Crystal record: Ca4O3F2 (C2/m)

The starting structure is a calculated one from the Alexandria database (agm005687950).

How was it computed?
Our DFT code relaxed the cell in r2SCAN, with our DFT code's soft PAW datasets, plane waves to 500 eV, Gaussian smearing of 0.02 eV. That geometry also served for the hybrid HSE06 (our DFT code). A copy was also relaxed with PBEsol (our DFT code).

Computing times, on virtual CPUs of a shared AMD EPYC server
Method | k-points | One run
r2SCAN (our DFT code) | 8×8×8 | 2.1 min on 1 CPU
PBEsol (our DFT code) | 8×8×8 | 73 s on 1 CPU
r2SCAN+D4 (our DFT code) | 8×8×8 | 62 s on 1 CPU
HLE17 (VASP) | 8×8×8 | not given
HSE06 (our DFT code) | 4×4×4 | 55 s on 1 CPU
DD-RSH-CAM (VASP) | 4×4×4 | not given
HSE06+BSE (VASP) | 7×7×7 | not given
One run is the wall time to compute the 9-atom cell from scratch, at fixed geometry with those k-points, plus any analysis of its bands, orbitals and charges, which differs between methods. One run of DD-RSH-CAM (VASP) leaves out the run for its permittivity. The time of a method with +BSE in its name includes its semilocal bands and screening, but not the run whose gap it borrows.

For the thermal conductivity, force constants were fitted to randomly displaced supercells, with k-meshes of their own, for the phonons' Boltzmann equation with three-phonon, four-phonon and isotope scattering. The crystal is perfect, ordered and at its 0 K volume, and conduction and scattering by electrons are left out. With r2SCAN or PBEsol, half of about 90 measured crystals came within a fifth and nine in ten within a factor of 2, not counting the softest and most anharmonic, for which no value is given. Heat that tunnels between modes is added, by Wigner's formula. A learned potential lacks long-range dipole forces, and is typically 10 to 25% from DFT.

Where are the atoms?
Monoclinic, C2/m (No. 12), with a = 11.383 Å, b = 3.371 Å, c = 8.600 Å, β = 123.7°
O 2a (0, 0, 0), 4i (0.8012, 0, 0.187)
F 4i (0.3669, 0, 0.620)
Ca 4i (0.2300, 0, 0.294), 4i (0.4078, 0, 0.108)

What is known of its stability?
At 0 K, r2SCAN finds no imaginary vibration at the zone centre.

What does the calculation predict?
Band gap (eV): r2SCAN gives 4.68, HSE06 gives 5.65, PBEsol gives 4.21
Formation energy (eV/atom): r2SCAN gives −3.486, PBEsol gives −3.282
Volume per atom (Å³): r2SCAN gives 15.26, PBEsol gives 15.04
Mean lattice thermal conductivity at 300 K (W/(m K)): r2SCAN gives 7.65, PBEsol gives 6.61

In r2SCAN the gap is direct; the valence edge is mainly O p. The hybrid DD-RSH-CAM in the program VASP disagrees on the band gap, giving 7.97 eV. Excitons were added by the Bethe-Salpeter equation (HSE06+BSE, in VASP), on PBEsol bands moved rigidly to the gap of HSE06. In tests, such excitons' binding energies lay up to 35% above those of published calculations. The ions are held still. In a polar crystal their screening weakens the real binding, at times severalfold if it is well under 1 eV. The equation's k-mesh and limited bands can put its refractive index 5% off, or 10% near the absorption edge. HSE06's gap is often 1 to 3 eV too narrow in a wide-gap crystal, and about 1 eV in a thin film, which puts the excitons too low by as much, and an index up to 15% too high. In HSE06+BSE, the lowest direct exciton's binding energy is 0.69 eV, the lowest bright exciton's energy is 4.96 eV and the mean refractive index at 589 nm is 1.78. The binding energy counts from the smallest direct gap, and that exciton is bright.